Relaxed structures from a DFT study of interstitial Mg in As2Se3 (C2/m)

They can include metastable forms and reference structures, such as a clean host or a free molecule. Learned potentials proposed many of the starting structures, and made any amorphous part.

A periodic cell (20 As, 1 Mg and 30 Se atoms, charge +2), relaxed in r2SCAN+rVV10:
51
Lattice="-0.8078 0 9.4708 6.8407 -9.333 0.0162 6.8407 9.333 0.0162" pbc="T T T"
Mg 6.846 -3.731 0.026
Se 4.98 -5.618 0.327
Se 4.98 -1.84 0.331
Se 11.867 0.012 0.319
Se 5.022 1.856 0.299
Se 5.117 5.599 0.306
As 9.542 0.047 1.337
As 2.698 1.819 1.322
As 9.746 -3.735 1.4
As 2.617 -1.878 1.364
As 9.458 3.747 1.381
Se 7.076 -7.445 2.701
Se 7.077 -0.021 2.696
Se 7.055 3.723 2.704
Se 7.053 7.478 2.707
Se 7.035 -3.733 2.791
Se 3.393 -3.734 3.202
Se 10.313 -1.859 3.229
Se 3.41 -0.008 3.2
Se 10.246 1.874 3.221
Se 3.474 3.724 3.211
As 8.072 -5.629 4.077
As 8.069 -1.838 4.076
As 1.163 0.019 4.057
As 7.998 1.847 4.071
As 8.01 5.601 4.097
As 4.805 -5.628 5.426
As 4.805 -1.838 5.429
As 11.716 0.019 5.447
As 4.878 1.847 5.434
As 4.864 5.599 5.411
Se 9.48 -3.731 6.303
Se 2.563 -1.858 6.275
Se 9.469 -0.008 6.306
Se 2.628 1.876 6.284
Se 9.403 3.723 6.296
Se 5.831 -3.734 6.721
Se 5.797 -7.446 6.805
Se 5.798 -0.021 6.809
Se 5.822 3.721 6.801
Se 5.822 7.478 6.798
As 3.133 -3.739 8.112
As 10.259 -1.878 8.142
As 3.416 3.744 8.121
As 3.333 0.044 8.168
As 10.173 1.815 8.184
Se 7.894 -5.625 9.174
Se 7.896 -1.841 9.175
Se 1.009 0.01 9.187
Se 7.85 1.853 9.205
Se 7.757 5.597 9.204

A periodic cell (20 As, 1 Mg and 30 Se atoms), relaxed in r2SCAN+rVV10:
51
Lattice="-0.8078 0 9.4708 6.8407 -9.333 0.0162 6.8407 9.333 0.0162" pbc="T T T"
Se 5.19 -1.866 0.088
Se 5.036 -5.65 0.249
Se 11.818 0.034 0.302
Se 5.037 1.918 0.252
Se 4.98 5.569 0.286
As 2.93 -1.866 1.229
As 2.768 1.899 1.232
As 9.608 3.703 1.242
As 9.454 -3.655 1.373
As 9.454 -0.08 1.374
Mg 5.341 7.469 1.887
Se 6.886 -3.768 2.597
Se 6.884 0.034 2.598
Se 7.127 -7.505 2.84
Se 7.127 3.769 2.842
Se 7.543 7.465 2.936
Se 10.052 -1.866 3.144
Se 10.239 1.757 3.245
Se 3.398 3.841 3.226
Se 3.669 -3.813 3.306
Se 3.668 0.077 3.307
As 7.985 -5.533 4.055
As 7.125 -1.867 4.145
As 7.985 1.799 4.057
As 1.467 0.126 4.267
As 8.31 5.47 4.285
As 4.754 -1.868 4.999
As 4.839 -5.654 5.307
As 4.839 1.919 5.311
As 4.74 5.611 5.442
As 11.575 -0.013 5.454
Se 2.571 1.921 6.233
Se 9.411 3.68 6.246
Se 9.333 -3.701 6.34
Se 9.329 -0.033 6.342
Se 2.21 -1.867 6.513
Se 5.716 -3.733 6.584
Se 5.714 -0.002 6.585
Se 5.755 -7.519 6.761
Se 5.756 3.784 6.767
Se 5.663 7.468 6.833
As 3.354 -3.612 7.968
As 3.35 -0.124 7.966
As 10.078 -1.868 8.107
As 10.09 1.959 8.107
As 3.252 3.636 8.095
Se 7.825 -5.741 9.145
Se 7.824 2.006 9.141
Se 7.768 -1.868 9.164
Se 1.078 -0.059 9.285
Se 7.92 5.657 9.299

A periodic cell (20 As, 1 Mg and 30 Se atoms, charge +1, atomic moments summing to 0.6 μB), relaxed in r2SCAN+rVV10:
51
Lattice="-0.8078 0 9.4708 6.8407 -9.333 0.0162 6.8407 9.333 0.0162" pbc="T T T"
Se 5.217 -1.866 0.11
Se 5.03 -5.637 0.237
Se 5.03 1.906 0.239
Se 11.793 0.054 0.346
Se 4.953 5.547 0.328
As 2.945 -1.866 1.248
As 2.749 1.893 1.238
As 9.59 3.708 1.251
As 9.437 -3.684 1.355
As 9.438 -0.049 1.355
Mg 12.108 -1.866 1.94
Se 6.854 -3.763 2.601
Se 6.852 0.03 2.602
Se 7.099 -7.504 2.789
Se 7.099 3.768 2.788
Se 7.521 7.464 2.877
Se 9.958 -1.866 3.194
Se 10.206 1.764 3.23
Se 3.364 3.833 3.211
Se 3.617 -3.809 3.33
Se 3.615 0.074 3.332
As 7.953 -5.555 4.041
As 7.953 1.821 4.04
As 7.189 -1.867 4.093
As 1.397 0.121 4.231
As 8.24 5.474 4.245
As 4.734 -1.867 5.174
As 4.825 -5.655 5.321
As 4.823 1.922 5.323
As 4.809 5.621 5.437
As 11.648 -0.024 5.45
Se 2.557 1.922 6.247
Se 9.383 -3.689 6.325
Se 9.382 -0.044 6.325
Se 9.4 3.677 6.263
Se 2.442 -1.866 6.38
Se 5.747 -3.753 6.628
Se 5.745 0.019 6.628
Se 5.768 -7.516 6.765
Se 5.768 3.782 6.769
Se 5.76 7.466 6.816
As 3.227 3.659 8.042
As 3.411 -3.695 8.066
As 10.089 -1.868 8.139
As 3.408 -0.04 8.065
As 10.067 1.937 8.056
Se 7.823 -5.718 9.135
Se 7.792 -1.868 9.121
Se 7.823 1.983 9.131
Se 1.094 -0.081 9.253
Se 7.937 5.677 9.268

A periodic cell (20 As, 1 Mg and 30 Se atoms), relaxed in r2SCAN+rVV10:
51
Lattice="-0.8078 0 9.4708 6.8407 -9.333 0.0162 6.8407 9.333 0.0162" pbc="T T T"
Se 11.835 0.074 0.162
Se 4.986 -5.534 0.358
Se 4.965 -1.83 0.37
Se 4.988 1.858 0.372
Se 5.013 5.597 0.38
As 9.473 0.034 1.067
As 9.562 -3.723 1.312
As 9.543 3.773 1.336
As 2.664 -1.842 1.374
As 2.685 1.908 1.392
Se 7.143 0.011 2.81
Se 7.122 -7.418 2.861
Se 7.106 -3.637 2.864
Se 7.12 3.686 2.912
Se 7.113 7.484 2.917
Se 3.486 -3.728 3.212
Se 3.509 0.024 3.185
Se 3.461 3.771 3.235
Se 10.405 -2.002 3.346
As 11.993 -0.028 3.303
Se 10.4 2.005 3.316
As 8.097 -5.498 4.213
As 8.084 -1.789 4.193
As 8.11 1.823 4.199
As 1.38 0.004 4.268
As 8.174 5.5 4.295
As 4.921 -5.503 5.489
As 4.803 -1.795 5.487
As 4.823 1.862 5.498
As 4.959 5.562 5.522
Mg 11.921 0.026 5.849
Se 9.476 -3.761 6.315
Se 2.53 -1.817 6.276
Se 2.557 1.896 6.318
Se 9.426 3.811 6.26
Se 9.411 0.006 6.373
Se 5.768 -3.61 6.88
Se 5.75 0.025 6.884
Se 5.806 3.659 6.9
Se 5.86 -7.162 6.988
Se 5.9 7.234 6.998
As 10.194 -1.808 8.023
As 10.18 1.846 8.013
As 3.254 0.046 8.221
As 3.338 -3.739 8.28
As 3.363 3.804 8.273
Se 7.854 -5.525 9.248
Se 7.833 -1.837 9.156
Se 0.953 0.043 9.25
Se 7.803 1.868 9.169
Se 7.827 5.574 9.274

A periodic cell (20 As, 1 Mg and 30 Se atoms), relaxed in r2SCAN+rVV10:
51
Lattice="-0.8078 0 9.4708 6.8407 -9.333 0.0162 6.8407 9.333 0.0162" pbc="T T T"
Se 4.917 -1.91 0.346
Se 4.9 1.788 0.284
Se 4.972 5.525 0.346
Se 4.934 -5.571 0.372
Se 11.829 0.009 0.421
As 9.436 -3.757 1.136
As 9.47 0.007 1.225
As 2.548 1.84 1.231
As 9.516 3.634 1.341
As 2.619 -1.92 1.392
Se 6.989 -0.053 2.649
Se 6.973 -3.795 2.719
Se 7.017 -7.437 2.797
Se 7.029 3.63 2.835
Se 7.106 7.447 2.894
Se 10.16 -1.94 2.966
Se 3.413 0.014 3.128
Se 3.334 3.716 3.072
Se 3.472 -3.779 3.16
Se 10.198 1.771 3.171
As 7.975 -1.91 3.986
As 7.986 -5.579 4.1
As 1.252 0.042 4.145
As 7.966 1.745 4.082
As 8.228 5.695 4.307
Mg 5.281 4.256 4.653
As 4.868 6.746 5.111
As 4.832 -2.001 5.414
As 4.927 -5.656 5.528
As 4.915 1.563 5.59
As 11.975 -0.094 5.654
Se 9.737 -3.629 6.169
Se 2.516 -1.932 6.157
Se 9.649 -0.017 6.336
Se 2.616 1.812 6.275
Se 9.46 3.646 6.277
Se 5.786 -3.754 6.824
Se 5.753 -0.28 6.922
Se 5.914 3.322 6.924
Se 5.91 -7.262 7.043
Se 6.075 7.579 7.147
As 3.417 3.696 8.076
As 3.219 -3.803 8.213
As 10.267 -1.898 8.184
As 10.246 1.807 8.179
As 3.228 -0.053 8.267
Se 7.827 -5.639 9.005
Se 7.891 -1.901 8.992
Se 7.851 1.823 9.106
Se 0.893 -0.047 9.208
Se 7.783 5.551 9.203

A periodic cell (40 As, 1 Mg and 60 Se atoms, charge +2), relaxed in r2SCAN+rVV10:
101
Lattice="-13.6814 0 -0.0324 -6.0329 9.333 -9.487 -6.0329 -9.333 -9.487" pbc="T T T"
Se -13.893 -0.015 -18.658
As -16.241 -0.02 -17.674
Se -11.847 -1.867 -16.268
Se -18.683 -0.012 -16.247
Se -11.832 1.853 -16.244
Se -15.438 -1.869 -15.802
Se -22.278 0 -15.82
Se -15.457 1.873 -15.808
As -10.857 -3.731 -14.899
As -17.679 -1.873 -14.877
As -10.855 -0.014 -14.889
As -17.687 1.848 -14.868
As -10.811 3.694 -14.873
As -14.101 -3.734 -13.644
As -20.969 -1.827 -13.618
As -14.091 0.018 -13.624
As -20.924 1.881 -13.603
As -14.101 3.739 -13.615
Se -9.524 -5.604 -12.651
Se -16.32 -3.734 -12.689
Se -9.524 -1.865 -12.653
Se -16.322 -0.007 -12.684
Se -9.501 1.867 -12.673
Se -16.341 3.735 -12.69
Se -9.494 5.6 -12.67
Se -19.899 -3.734 -12.303
Se -13.112 -5.609 -12.242
Se -13.114 -1.86 -12.241
Se -19.947 0.015 -12.248
Se -13.096 1.879 -12.245
Se -19.932 3.734 -12.224
Se -13.097 5.6 -12.243
As -15.521 -5.615 -10.868
As -8.925 -3.741 -10.886
As -15.519 -1.858 -10.868
As -8.736 -7.537 -10.796
As -8.735 0.06 -10.797
As -15.539 1.886 -10.818
As -8.73 3.755 -10.787
As -15.543 5.598 -10.833
As -8.728 7.439 -10.785
Se -17.888 -5.667 -9.87
Se -17.887 -1.801 -9.868
Se -11.066 -7.481 -9.801
Se -11.127 -3.735 -9.811
Se -11.066 0.012 -9.803
Se -17.887 1.882 -9.834
Se -11.07 3.742 -9.812
Se -17.891 5.601 -9.839
Se -11.069 7.458 -9.811
Mg -6.03 -3.733 -9.484
Se -14.681 -7.479 -9.203
Se -14.62 -3.732 -9.193
Se -14.681 0.015 -9.204
Se -7.861 1.88 -9.173
Se -14.678 3.742 -9.194
Se -7.856 5.599 -9.165
Se -14.677 7.458 -9.193
Se -7.861 -5.662 -9.14
Se -7.86 -1.8 -9.137
As -17.012 -7.528 -8.21
As -17.012 0.071 -8.211
As -10.208 1.889 -8.189
As -17.018 3.761 -8.22
As -10.203 5.601 -8.172
As -17.017 7.445 -8.218
As -10.228 -5.608 -8.138
As -16.82 -3.728 -8.117
As -10.226 -1.852 -8.137
Se -12.632 -5.607 -6.765
Se -12.635 -1.858 -6.764
Se -5.801 0.018 -6.76
Se -12.653 1.88 -6.762
Se -5.815 3.737 -6.782
Se -12.65 5.6 -6.762
Se -5.849 -3.732 -6.7
Se -16.223 -5.601 -6.353
Se -16.224 -1.862 -6.354
Se -9.427 -3.732 -6.316
Se -9.428 -0.005 -6.322
Se -16.247 1.868 -6.333
Se -9.406 3.734 -6.316
Se -16.252 5.601 -6.335
As -11.646 -3.732 -5.36
As -4.781 -1.824 -5.39
As -11.659 0.019 -5.383
As -4.825 1.883 -5.404
As -11.647 3.738 -5.391
As -14.889 -3.734 -4.105
As -8.067 -1.872 -4.127
As -14.889 -0.016 -4.114
As -8.056 1.848 -4.136
As -14.933 3.691 -4.127
Se -10.308 -1.868 -3.203
Se -3.467 -0.001 -3.184
Se -10.287 1.872 -3.196
Se -7.061 -0.013 -2.756
Se -13.913 1.848 -2.758
Se -13.898 -1.87 -2.736
As -9.506 -0.023 -1.329
Se -11.854 -0.014 -0.346

A periodic cell (40 As, 1 Mg and 60 Se atoms), relaxed in r2SCAN+rVV10:
101
Lattice="-13.6814 0 -0.0324 -6.0329 9.333 -9.487 -6.0329 -9.333 -9.487" pbc="T T T"
Se -13.812 0.035 -18.575
As -16.166 0.046 -17.681
Se -18.649 -0.082 -16.272
Se -11.837 -1.885 -16.21
Se -11.795 1.929 -16.197
Se -22.292 -0.017 -15.852
Se -15.401 -1.899 -15.753
Se -15.426 1.868 -15.785
As -10.832 -3.753 -14.868
As -17.665 -1.899 -14.896
As -17.714 1.824 -14.947
As -10.801 -0.009 -14.834
As -10.793 3.784 -14.827
Mg -20.125 4.354 -14.553
As -14.073 -3.755 -13.653
As -14.119 -0.018 -13.692
As -14.099 3.731 -13.66
As -20.962 -1.935 -13.646
As -20.887 1.672 -13.533
Se -9.453 -5.648 -12.655
Se -16.303 -3.774 -12.683
Se -9.549 -1.913 -12.722
Se -16.325 -0.012 -12.69
Se -9.506 1.864 -12.699
Se -16.326 3.727 -12.703
Se -9.439 5.79 -12.691
Se -13.061 -5.634 -12.258
Se -19.94 -3.711 -12.26
Se -13.092 -1.889 -12.298
Se -13.098 1.865 -12.295
Se -13.099 5.631 -12.311
Se -19.965 -0.174 -12.203
Se -19.858 3.425 -12.21
As -8.552 -7.468 -10.869
As -15.565 -5.599 -10.867
As -15.542 -1.868 -10.88
As -15.531 1.851 -10.869
As -8.637 3.785 -10.936
As -8.754 -3.767 -10.821
As -8.788 -0.018 -10.795
As -15.564 5.547 -10.794
As -8.655 7.521 -10.686
Se -17.912 -1.878 -9.978
Se -17.893 -5.664 -9.94
Se -17.892 1.891 -9.92
Se -11.024 3.81 -9.913
Se -10.983 -7.483 -9.82
Se -11.065 -3.774 -9.833
Se -11.108 -0.014 -9.836
Se -17.897 5.569 -9.842
Se -10.999 7.516 -9.814
Se -14.683 -7.549 -9.211
Se -7.819 -5.535 -9.161
Se -14.716 -3.73 -9.184
Se -7.909 -1.839 -9.168
Se -14.708 0.004 -9.215
Se -7.89 1.87 -9.236
Se -14.679 3.763 -9.232
Se -7.812 5.564 -9.162
Se -14.694 7.452 -9.162
As -17.085 -7.488 -8.262
As -10.138 -5.62 -8.252
As -17.08 -3.698 -8.336
As -17.083 0.043 -8.333
As -10.204 1.927 -8.26
As -10.208 -1.825 -8.18
As -17.044 3.693 -8.216
As -10.154 5.582 -8.243
As -17.031 7.443 -8.17
Se -12.657 -5.824 -6.934
Se -5.88 0.03 -6.887
Se -5.86 -3.762 -6.77
Se -12.687 1.939 -6.818
Se -5.799 3.695 -6.808
Se -12.646 5.613 -6.809
Se -16.376 -1.866 -6.607
Se -12.618 -1.787 -6.587
Se -16.266 -5.56 -6.422
Se -9.424 0.072 -6.402
Se -16.279 1.794 -6.398
Se -9.422 3.718 -6.376
Se -16.261 5.56 -6.364
Se -9.332 -3.679 -6.304
As -4.887 -1.841 -5.535
As -4.841 1.829 -5.466
As -11.64 0.163 -5.393
As -11.675 3.76 -5.449
As -11.369 -3.42 -5.1
As -15.051 -2.73 -4.252
As -8.021 -1.879 -4.222
As -8.037 1.857 -4.131
As -14.809 3.708 -4.084
As -14.774 -0.242 -4.009
Se -10.357 -1.823 -3.376
Se -10.27 1.878 -3.208
Se -3.341 0.01 -3.102
Se -7.082 -0.045 -2.774
Se -13.832 2.057 -2.645
Se -13.705 -1.776 -2.407
As -9.492 0.032 -1.246
Se -11.876 0.002 -0.326

A periodic cell (40 As, 1 Mg and 60 Se atoms, charge +1, atomic moments summing to 0.6 μB), relaxed in r2SCAN+rVV10:
101
Lattice="-13.6814 0 -0.0324 -6.0329 9.333 -9.487 -6.0329 -9.333 -9.487" pbc="T T T"
Se -13.884 -0.002 -18.663
As -16.204 -0.021 -17.682
Se -18.7 -0.007 -16.294
Se -11.812 -1.863 -16.221
Se -11.852 1.866 -16.204
Se -15.463 -1.865 -15.86
Se -22.27 0.013 -15.811
Se -15.421 1.805 -15.804
As -17.717 -1.868 -14.93
As -17.672 1.81 -14.894
As -10.82 -3.739 -14.828
As -10.817 0.008 -14.829
As -10.874 3.735 -14.846
As -20.981 -1.867 -13.702
As -20.968 1.895 -13.681
As -14.047 -3.731 -13.563
As -14.049 -0.003 -13.564
As -14.063 3.707 -13.63
Se -9.517 -5.613 -12.685
Se -16.324 -3.699 -12.669
Se -9.501 -1.868 -12.682
Se -16.326 -0.038 -12.672
Se -9.516 1.879 -12.686
Se -16.335 3.676 -12.694
Se -9.534 5.614 -12.642
Se -19.956 -3.756 -12.322
Se -19.959 0.021 -12.324
Se -19.963 3.756 -12.29
Se -13.127 5.586 -12.273
Se -13.094 -5.571 -12.184
Se -13.068 -1.866 -12.193
Se -13.093 1.837 -12.187
As -15.653 -5.705 -10.875
As -15.615 -1.876 -10.875
As -15.657 1.963 -10.881
As -8.723 -7.509 -10.831
As -8.641 -3.759 -10.844
As -8.642 0.023 -10.844
As -8.725 3.769 -10.832
As -15.58 5.663 -10.823
As -8.738 7.464 -10.818
Se -17.935 -5.643 -9.861
Se -17.904 -1.867 -9.851
Se -17.935 1.91 -9.86
Se -11.046 -7.402 -9.804
Se -11.049 3.669 -9.802
Se -17.927 5.621 -9.802
Se -11.069 7.467 -9.841
Se -10.974 -3.674 -9.729
Se -10.977 -0.059 -9.728
Se -7.682 -1.866 -9.3
Se -14.726 -7.477 -9.2
Se -7.8 -5.616 -9.212
Se -14.704 -3.816 -9.178
Se -14.704 0.087 -9.176
Se -7.803 1.879 -9.213
Se -14.729 3.744 -9.207
Se -7.855 5.6 -9.175
Se -14.696 7.465 -9.225
As -17.056 -7.469 -8.223
As -10.113 -5.638 -8.196
As -9.964 -1.866 -8.231
As -10.116 1.906 -8.196
As -17.055 3.742 -8.222
As -10.175 5.622 -8.197
As -17.073 7.469 -8.179
As -17.082 -3.704 -8.147
As -17.075 -0.02 -8.149
Mg -14.379 -1.866 -7.64
Se -5.933 -3.759 -6.802
Se -5.93 0.027 -6.802
Se -12.667 5.608 -6.808
Se -12.569 -5.594 -6.683
Se -12.569 1.863 -6.687
Se -5.824 3.737 -6.711
Se -12.212 -1.864 -6.528
Se -16.294 -5.574 -6.326
Se -16.438 -1.867 -6.295
Se -16.298 1.844 -6.323
Se -9.391 3.796 -6.317
Se -16.241 5.59 -6.324
Se -9.234 -3.804 -6.159
Se -9.235 0.067 -6.159
As -4.845 1.867 -5.357
As -11.643 3.788 -5.41
As -5.551 -1.867 -5.288
As -11.432 -3.864 -5.182
As -11.435 0.131 -5.186
As -14.954 -3.718 -4.155
As -8.061 -1.867 -4.24
As -14.956 -0.012 -4.153
As -14.934 3.705 -4.189
As -8.034 1.891 -4.14
Se -3.504 -0.016 -3.152
Se -10.305 1.921 -3.201
Se -10.441 -1.865 -3.118
Se -13.939 -1.866 -2.786
Se -7.095 0.013 -2.782
Se -13.931 1.843 -2.799
As -9.549 -0.065 -1.336
Se -11.895 -0.014 -0.316

A periodic cell (20 As, 1 Mg and 30 Se atoms, charge +2), relaxed in r2SCAN+rVV10:
51
Lattice="-0.8078 0 9.4708 6.8407 -9.333 0.0162 6.8407 9.333 0.0162" pbc="T T T"
Se 5.07 -5.601 0.28
Se 5.068 -1.863 0.282
Se 11.827 0.022 0.329
Se 4.985 1.844 0.312
Se 4.985 5.601 0.253
As 9.362 -3.731 1.085
As 2.767 -1.902 1.271
As 9.5 0.089 1.321
As 2.657 1.781 1.306
As 9.609 3.769 1.286
Se 7.044 -3.732 2.678
Se 7.044 -7.452 2.766
Se 7.042 -0.014 2.762
Se 7.172 3.798 2.776
Se 7.172 7.4 2.779
Mg 5.112 5.6 2.903
Se 3.623 -3.734 3.171
Se 10.258 -1.757 3.228
Se 3.414 0.023 3.217
Se 10.252 1.842 3.236
Se 3.419 3.623 3.213
As 8.007 -5.552 4.078
As 8.005 -1.912 4.077
As 1.198 0.05 4.129
As 8.033 1.817 4.143
As 8.299 5.599 4.191
As 4.864 -5.6 5.404
As 4.863 -1.866 5.404
As 11.657 0.013 5.424
As 4.816 1.854 5.407
As 4.852 5.6 5.636
Se 9.415 -3.732 6.298
Se 2.614 -1.862 6.257
Se 9.407 0.007 6.315
Se 2.566 1.86 6.297
Se 9.456 3.729 6.275
Se 5.801 -7.483 6.782
Se 5.822 -3.733 6.768
Se 5.799 0.016 6.784
Se 5.801 3.686 6.844
Se 5.801 7.513 6.846
As 3.384 -3.734 8.118
As 3.289 3.637 8.148
As 10.13 -1.77 8.161
As 3.365 -0.014 8.171
As 10.207 1.878 8.188
Se 7.789 -5.63 9.116
Se 7.79 -1.837 9.115
Se 1.022 -0.054 9.167
Se 7.863 1.919 9.182
Se 7.892 5.598 9.184

A periodic cell (40 As, 1 Mg and 60 Se atoms), relaxed in r2SCAN+rVV10:
101
Lattice="-13.6814 0 -0.0324 -6.0329 9.333 -9.487 -6.0329 -9.333 -9.487" pbc="T T T"
Se -13.881 0.011 -18.948
As -16.278 0.003 -17.982
Se -11.809 1.867 -16.257
Se -11.805 -1.865 -16.244
Se -18.613 -0.013 -16.247
Se -15.404 -1.984 -15.793
Se -22.239 0.008 -15.849
Se -15.41 1.956 -15.787
As -13.904 -0.017 -15.668
As -10.819 -3.77 -14.858
As -10.746 0.006 -14.852
As -10.839 3.77 -14.883
As -17.641 -1.832 -14.825
As -17.67 1.819 -14.845
As -20.976 -1.849 -13.691
As -20.977 1.843 -13.695
As -13.992 -3.771 -13.538
As -14.008 3.755 -13.539
Mg -13.89 -0.004 -13.105
Se -9.516 -5.569 -12.793
Se -9.508 5.565 -12.778
Se -16.294 -3.756 -12.691
Se -9.524 -1.862 -12.706
Se -9.526 1.868 -12.701
Se -16.303 3.748 -12.683
Se -16.391 0.001 -12.571
Se -19.978 -3.731 -12.331
Se -19.991 0.003 -12.297
Se -19.973 3.727 -12.331
Se -13.089 -5.716 -12.231
Se -13.096 5.706 -12.236
Se -12.989 -2.144 -12.067
Se -12.995 2.137 -12.065
As -8.674 -7.478 -11.013
As -8.675 7.463 -11.009
As -8.688 -3.734 -10.868
As -15.56 -1.843 -10.9
As -8.757 -0.002 -10.873
As -15.564 1.838 -10.894
As -8.684 3.727 -10.88
As -15.54 -5.58 -10.816
As -15.539 5.574 -10.819
Se -11.089 -7.508 -9.93
Se -17.893 -5.619 -9.876
Se -11.068 -3.815 -9.869
Se -17.903 -1.895 -9.864
Se -11.093 -0.007 -9.867
Se -17.902 1.895 -9.851
Se -11.065 3.8 -9.882
Se -17.893 5.613 -9.866
Se -11.084 7.497 -9.933
Se -7.826 -5.639 -9.296
Se -7.828 5.638 -9.293
Se -14.69 -7.501 -9.224
Se -14.695 -3.798 -9.166
Se -7.867 -1.88 -9.236
Se -14.684 0 -9.221
Se -7.866 1.877 -9.232
Se -14.688 3.804 -9.166
Se -14.689 7.497 -9.225
As -10.184 5.56 -8.363
As -17.006 -7.46 -8.272
As -10.181 -5.566 -8.347
As -17.025 -3.722 -8.251
As -17.029 0.004 -8.292
As -17.001 7.465 -8.273
As -10.207 -1.867 -8.239
As -10.2 1.875 -8.235
As -17.015 3.735 -8.239
Se -12.616 -5.677 -6.753
Se -5.827 -3.741 -6.795
Se -12.654 -1.885 -6.802
Se -5.824 0.001 -6.81
Se -12.659 1.888 -6.807
Se -5.814 3.741 -6.783
Se -12.614 5.672 -6.741
Se -9.44 -0.003 -6.452
Se -16.255 -5.615 -6.352
Se -9.408 -3.751 -6.423
Se -16.262 -1.885 -6.384
Se -16.255 1.875 -6.385
Se -9.408 3.736 -6.432
Se -16.242 5.624 -6.353
As -11.612 -3.749 -5.451
As -4.835 -1.866 -5.451
As -11.615 3.746 -5.454
As -11.649 0.003 -5.441
As -4.826 1.872 -5.439
As -14.955 -3.787 -4.291
As -14.926 -0.005 -4.305
As -14.96 3.784 -4.296
As -8.067 -1.857 -4.164
As -8.063 1.848 -4.162
Se -10.316 -1.86 -3.275
Se -3.463 -0.006 -3.325
Se -10.311 1.857 -3.267
Se -13.968 -1.879 -2.886
Se -13.974 1.873 -2.888
Se -7.072 -0.003 -2.807
As -9.543 0.001 -1.395
Se -11.866 -0.001 -0.404

A periodic cell (40 As and 60 Se atoms), relaxed in r2SCAN+rVV10:
100
Lattice="-13.6814 0 -0.0324 -6.0329 9.333 -9.487 -6.0329 -9.333 -9.487" pbc="T T T"
Se -13.864 0.003 -18.689
As -16.218 0.003 -17.699
Se -11.854 -1.867 -16.271
Se -18.671 0 -16.284
Se -11.855 1.869 -16.272
Se -22.303 -0.002 -15.858
Se -15.444 -1.875 -15.817
Se -15.444 1.872 -15.817
As -10.85 -3.733 -14.9
As -17.679 -1.866 -14.906
As -10.855 0.004 -14.902
As -17.679 1.869 -14.906
As -10.852 3.739 -14.902
As -14.107 -3.739 -13.625
As -20.952 -1.866 -13.637
As -14.121 -0.004 -13.634
As -20.951 1.86 -13.637
As -14.108 3.732 -13.626
Se -9.5 -5.6 -12.677
Se -16.337 -3.735 -12.692
Se -9.502 -1.865 -12.675
Se -16.345 0.001 -12.695
Se -9.501 1.87 -12.674
Se -16.337 3.737 -12.691
Se -9.499 5.602 -12.675
Se -19.949 -3.729 -12.275
Se -13.111 -1.87 -12.259
Se -19.943 -0.001 -12.27
Se -13.111 1.866 -12.259
Se -19.948 3.725 -12.274
Se -13.102 -5.605 -12.241
Se -13.102 5.6 -12.241
As -8.71 -7.474 -10.814
As -15.557 -5.607 -10.833
As -8.722 -3.738 -10.817
As -15.559 -1.87 -10.834
As -8.729 -0.004 -10.823
As -15.559 1.861 -10.834
As -8.721 3.729 -10.816
As -15.556 5.598 -10.831
As -8.708 7.464 -10.813
Se -17.902 -5.599 -9.856
Se -17.901 5.591 -9.855
Se -11.056 -7.478 -9.818
Se -11.06 -3.749 -9.83
Se -17.901 -1.867 -9.849
Se -11.063 -0.004 -9.844
Se -17.901 1.861 -9.848
Se -11.059 3.741 -9.829
Se -11.054 7.47 -9.817
Se -14.694 -7.466 -9.2
Se -7.842 -5.6 -9.196
Se -14.695 -3.735 -9.207
Se -7.855 -1.865 -9.188
Se -14.695 0.002 -9.213
Se -7.854 1.869 -9.186
Se -14.695 3.738 -9.206
Se -7.841 5.604 -9.194
Se -14.694 7.471 -9.199
As -17.036 -7.464 -8.234
As -10.184 -5.592 -8.208
As -17.036 -3.734 -8.232
As -10.19 -1.858 -8.212
As -17.034 0.003 -8.23
As -10.187 1.865 -8.209
As -17.036 3.74 -8.232
As -10.184 5.597 -8.208
As -17.037 7.471 -8.233
Se -12.641 -5.599 -6.793
Se -5.812 -3.727 -6.783
Se -12.65 -1.866 -6.79
Se -5.806 0 -6.781
Se -12.65 1.866 -6.789
Se -5.81 3.728 -6.781
Se -12.64 5.598 -6.793
Se -16.268 -5.605 -6.368
Se -16.261 -1.871 -6.361
Se -9.419 -0.004 -6.354
Se -16.26 1.866 -6.361
Se -16.266 5.601 -6.366
Se -9.417 -3.722 -6.346
Se -9.417 3.715 -6.346
As -11.649 -3.73 -5.42
As -4.81 -1.862 -5.406
As -11.651 0.002 -5.421
As -4.808 1.867 -5.405
As -11.65 3.732 -5.42
As -14.922 -3.739 -4.156
As -14.928 -0.004 -4.163
As -14.923 3.731 -4.158
As -8.06 -1.87 -4.12
As -8.061 1.861 -4.12
Se -10.297 -1.861 -3.207
Se -3.467 0 -3.19
Se -10.297 1.863 -3.208
Se -13.919 -1.87 -2.79
Se -13.92 1.866 -2.79
Se -7.064 -0.003 -2.748
As -9.524 -0.005 -1.344
Se -11.87 -0.004 -0.374

A periodic cell (20 As, 1 Mg and 30 Se atoms), relaxed in r2SCAN+rVV10:
51
Lattice="-0.8078 0 9.4708 6.8407 -9.333 0.0162 6.8407 9.333 0.0162" pbc="T T T"
Se 11.961 -0.011 0.328
Se 5.091 1.777 0.326
Se 5.172 5.539 0.328
Se 4.977 -5.612 0.471
Se 4.96 -1.941 0.484
As 9.697 -3.795 1.322
As 9.63 -0.058 1.282
As 2.764 1.822 1.275
As 2.546 -1.838 1.418
As 9.399 3.632 1.414
Se 6.996 3.132 2.643
Se 7.143 -7.323 2.716
Se 7.178 -3.78 2.701
Se 7.178 -0.238 2.731
Se 6.968 7.959 2.654
Se 2.865 -3.777 3.199
Se 3.442 -0.044 3.175
Se 10.33 1.803 3.221
Se 10.41 -1.929 3.337
Se 3.557 3.669 3.277
As 7.273 5.539 3.411
As 8.112 -5.572 4.09
As 8.114 -2.006 4.108
As 1.187 0.183 4.101
As 8.071 1.592 4.126
As 11.682 0.036 5.325
As 4.666 5.57 5.283
As 4.821 -5.564 5.418
As 4.835 -1.981 5.436
As 4.905 1.766 5.371
Mg 7.779 5.546 6.052
Se 2.579 -1.798 6.291
Se 2.713 1.819 6.339
Se 9.421 3.568 6.311
Se 9.388 -3.781 6.422
Se 9.532 -0.055 6.364
Se 5.846 -7.402 6.656
Se 5.853 -0.157 6.708
Se 5.809 3.685 6.703
Se 5.8 7.391 6.651
Se 5.782 -3.774 6.825
As 10.294 -1.954 8.195
As 3.381 -0.036 8.238
As 10.249 1.798 8.245
As 3.436 3.708 8.172
As 3.368 -3.778 8.456
Se 1.051 0.084 9.101
Se 7.919 1.672 9.13
Se 7.967 -5.593 9.196
Se 7.984 -1.965 9.2
Se 7.811 5.529 9.19
